Relaxed structures: Sc2InN3

In Sc2InN3, every Sc atom was replaced by Al or Y. Each began in the structure of Sc2InN3, and the atoms and the lattice relaxed within its symmetry.

Sc2InN3 (P-3m1), relaxed in optB88-vdW (SIESTA):
{"group": "P-3m1", "cell": {"a": 3.257, "c": 7.876}, "sites": [["In", "1b", 0, 0, 0.5], ["N", "1a", 0, 0, 0], ["N", "2d", "1/3", "2/3", 0.3217], ["Sc", "2d", "1/3", "2/3", 0.8352]]}

Al2InN3 (P-3m1), relaxed in optB88-vdW (SIESTA):
{"group": "P-3m1", "cell": {"a": 3.047, "c": 7.57}, "sites": [["Al", "2d", "1/3", "2/3", 0.8442], ["In", "1b", 0, 0, 0.5], ["N", "1a", 0, 0, 0], ["N", "2d", "1/3", "2/3", 0.303]]}

Y2InN3 (P-3m1), relaxed in optB88-vdW (SIESTA):
{"group": "P-3m1", "cell": {"a": 3.46, "c": 8.228}, "sites": [["In", "1b", 0, 0, 0.5], ["N", "1a", 0, 0, 0], ["N", "2d", "1/3", "2/3", 0.3351], ["Y", "2d", "1/3", "2/3", 0.827]]}

Y2InN3 (P-3m1), held on the lattice of Sc2InN3, relaxed in optB88-vdW (SIESTA):
{"group": "P-3m1", "cell": {"a": 3.257, "c": 7.876}, "sites": [["In", "1b", 0, 0, 0.5], ["N", "1a", 0, 0, 0], ["N", "2d", "1/3", "2/3", 0.3377], ["Y", "2d", "1/3", "2/3", 0.8262]]}
